Relaxed structures: In7GaSe8

Sheets with different numbers of (001) layers were taken from layered In7GaSe8, stacked as in the bulk. Indices refer to the conventional cell of the ordered crystal (Cm). On the hexagonal axes of the simpler crystal in which Ga and In aren't told apart, (001) is of the type {0001}. Each sheet stands free in vacuum, and its atoms and in-plane lattice relaxed.

In7GaSe8 (Cm), relaxed in r2SCAN+D3(BJ):
{"group": "Cm", "cell": {"a": 13.818, "b": 7.978, "c": 8.703, "beta": 105.36}, "sites": [["Ga", "2a", 0.4439, 0.5, 0.6618], ["In", "2a", 0.0009, 0.5, 0.9986], ["In", "2a", 0.447, 0, 0.6683], ["In", "2a", 0.4965, 0.5, 0.9773], ["In", "4b", 0.1933, 0.253, 0.6678], ["In", "4b", 0.2491, 0.2511, 0.9986], ["Se", "2a", 0.0799, 0, 0.5246], ["Se", "2a", 0.0847, 0.5, 0.5096], ["Se", "2a", 0.1876, 0, 0.1448], ["Se", "2a", 0.1924, 0.5, 0.1535], ["Se", "4b", 0.3414, 0.2611, 0.5256], ["Se", "4b", 0.442, 0.2549, 0.1425]]}

In7GaSe8 (Cm), relaxed in rVV10:
{"group": "Cm", "cell": {"a": 14.14, "b": 8.164, "c": 8.645, "beta": 105.79}, "sites": [["Ga", "2a", 0.4434, 0.5, 0.6575], ["In", "2a", 0.0011, 0.5, 0.0025], ["In", "2a", 0.4457, 0, 0.6635], ["In", "2a", 0.4973, 0.5, 0.9822], ["In", "4b", 0.1929, 0.2521, 0.6634], ["In", "4b", 0.2499, 0.2505, 0.0032], ["Se", "2a", 0.0787, 0, 0.5154], ["Se", "2a", 0.0838, 0.5, 0.5028], ["Se", "2a", 0.1892, 0, 0.1542], ["Se", "2a", 0.1934, 0.5, 0.1606], ["Se", "4b", 0.3399, 0.261, 0.5168], ["Se", "4b", 0.4433, 0.2547, 0.1511]]}

In7GaSe8 (Cm), relaxed in r2SCAN+D3(BJ)-ATM:
{"group": "Cm", "cell": {"a": 13.833, "b": 7.987, "c": 8.742, "beta": 105.32}, "sites": [["Ga", "2a", 0.4441, 0.5, 0.6627], ["In", "2a", 0.0008, 0.5, 0.9979], ["In", "2a", 0.447, 0, 0.6688], ["In", "2a", 0.4964, 0.5, 0.977], ["In", "4b", 0.1934, 0.2531, 0.6684], ["In", "4b", 0.249, 0.2513, 0.9979], ["Se", "2a", 0.0801, 0, 0.526], ["Se", "2a", 0.085, 0.5, 0.511], ["Se", "2a", 0.1874, 0, 0.1431], ["Se", "2a", 0.1922, 0.5, 0.1521], ["Se", "4b", 0.3416, 0.2612, 0.527], ["Se", "4b", 0.4418, 0.2548, 0.1411]]}

A sheet of In7GaSe8 (Cm), 1 layer, relaxed in r2SCAN+D3(BJ):
16
Lattice="7.968 -0.0002 0 -3.9838 6.9006 0 0 0 18.472" pbc="T T F"
Se 0.001 4.6 6.511
Se 1.956 1.128 6.621
Se 6.014 1.128 6.621
Se 3.985 4.643 6.621
In -1.973 3.461 7.834
In 1.974 3.461 7.834
In 0.001 6.879 7.834
In 0.001 0 8.012
In -1.958 3.469 10.611
In 1.959 3.469 10.611
In 0.001 6.862 10.611
Ga 0.001 0 10.659
Se 1.903 1.098 11.81
Se 6.066 1.098 11.81
Se 3.985 4.703 11.81
Se 0.001 4.6 11.963

A sheet of In7GaSe8 (Cm), 1 layer, relaxed in rVV10:
16
Lattice="8.1232 -0.0002 0 -4.0614 7.035 0 0 0 18.472" pbc="T T F"
Se 0.001 4.69 6.467
Se 1.994 1.15 6.569
Se 6.131 1.15 6.569
Se 4.062 4.733 6.569
In -2.015 3.526 7.811
In 2.016 3.526 7.811
In 0.001 7.017 7.811
In 0.001 0 7.987
In -2 3.534 10.634
In 2.002 3.534 10.634
In 0.001 7 10.634
Ga 0.001 0 10.68
Se 1.94 1.12 11.864
Se 6.184 1.119 11.864
Se 4.062 4.795 11.864
Se 0.001 4.69 12.006

A sheet of In7GaSe8 (Cm), 1 layer, relaxed in r2SCAN+D3(BJ)-ATM:
16
Lattice="7.9721 -0.0002 0 -3.9858 6.9041 0 0 0 18.472" pbc="T T F"
Se 0.001 4.602 6.512
Se 1.957 1.129 6.622
Se 6.017 1.129 6.622
Se 3.987 4.645 6.622
In -1.974 3.462 7.834
In 1.975 3.462 7.834
In 0.001 6.882 7.834
In 0.001 0 8.012
In -1.959 3.471 10.611
In 1.96 3.471 10.611
In 0.001 6.865 10.611
Ga 0.001 0 10.659
Se 1.904 1.098 11.809
Se 6.069 1.098 11.809
Se 3.987 4.706 11.809
Se 0.001 4.602 11.962

A sheet of In7GaSe8 (Cm), 2 layers, relaxed in r2SCAN+D3(BJ):
32
Lattice="7.9733 -0.0001 0 -3.9864 6.9053 0 0 0 26.7904" pbc="T T F"
Se 0.003 4.602 6.471
Se 1.96 1.125 6.576
Se 6.022 1.127 6.58
Se 3.993 4.645 6.576
In -1.972 3.461 7.791
In 1.982 3.459 7.783
In 0.004 6.883 7.791
In -3.981 6.902 7.969
In -1.96 3.467 10.568
In 1.969 3.467 10.558
Ga -3.983 6.903 10.616
In 0.005 6.869 10.568
Se 1.908 1.1 11.763
Se 6.073 1.097 11.765
Se 3.988 4.703 11.763
Se 0.008 4.599 11.902
Se -1.993 5.754 14.894
Se -0.038 2.28 14.991
Se 4.025 2.28 14.97
Se 1.993 5.798 14.991
In 1.997 1.136 16.196
In -0.015 4.612 16.203
In 4.002 4.607 16.196
In 5.977 1.153 16.375
In 1.997 1.116 18.973
Ga 5.977 1.152 19.022
In -0.031 4.621 18.977
In 4.019 4.618 18.973
Se -0.089 2.248 20.171
Se 4.077 2.249 20.179
Se 1.996 5.859 20.171
Se -1.995 5.755 20.319

A sheet of In7GaSe8 (Cm), 2 layers, relaxed in rVV10:
32
Lattice="8.1449 -0.0001 0 -4.0721 7.0539 0 0 0 26.7904" pbc="T T F"
Se 0.001 4.702 6.47
Se 2 1.15 6.566
Se 6.15 1.152 6.571
Se 4.077 4.747 6.566
In -2.021 3.534 7.806
In 2.026 3.533 7.798
In 0.002 7.037 7.806
In -4.069 7.052 7.984
In -2.008 3.539 10.63
In 2.016 3.539 10.619
In 0.004 7.024 10.63
Ga -4.07 7.053 10.68
Se 1.951 1.127 11.854
Se 6.2 1.123 11.858
Se 4.072 4.801 11.854
Se 0.008 4.698 11.977
Se -2.033 5.877 14.817
Se -0.035 2.331 14.902
Se 4.111 2.329 14.874
Se 2.036 5.919 14.902
In 2.043 1.165 16.134
In -0.01 4.708 16.147
In 4.085 4.702 16.134
In 6.106 1.177 16.306
In 2.042 1.146 18.959
Ga 6.107 1.177 19.001
In -0.025 4.717 18.968
In 4.102 4.712 18.959
Se -0.09 2.293 20.181
Se 4.167 2.296 20.19
Se 2.041 5.986 20.181
Se -2.038 5.879 20.318

A sheet of In7GaSe8 (Cm), 2 layers, relaxed in r2SCAN+D3(BJ)-ATM:
32
Lattice="7.9805 -0.0001 0 -3.9899 6.9115 0 0 0 26.7904" pbc="T T F"
Se 0.004 4.605 6.456
Se 1.963 1.126 6.561
Se 6.028 1.127 6.565
Se 3.997 4.649 6.561
In -1.973 3.463 7.774
In 1.984 3.462 7.768
In 0.005 6.889 7.774
In -3.984 6.908 7.952
In 1.971 3.47 10.544
In -1.96 3.47 10.552
Ga -3.986 6.909 10.6
In 0.006 6.875 10.552
Se 1.91 1.1 11.747
Se 6.08 1.097 11.748
Se 3.993 4.707 11.747
Se 0.009 4.603 11.886
Se -1.995 5.76 14.909
Se -0.038 2.283 15.008
Se 4.028 2.282 14.988
Se 1.994 5.803 15.008
In 1.998 1.137 16.212
In -0.016 4.617 16.218
In 4.005 4.613 16.212
In 5.982 1.154 16.39
In 1.998 1.118 18.99
Ga 5.982 1.154 19.038
In -0.032 4.626 18.994
In 4.021 4.623 18.99
Se -0.091 2.25 20.186
Se 4.08 2.252 20.193
Se 1.996 5.865 20.186
Se -1.997 5.761 20.334
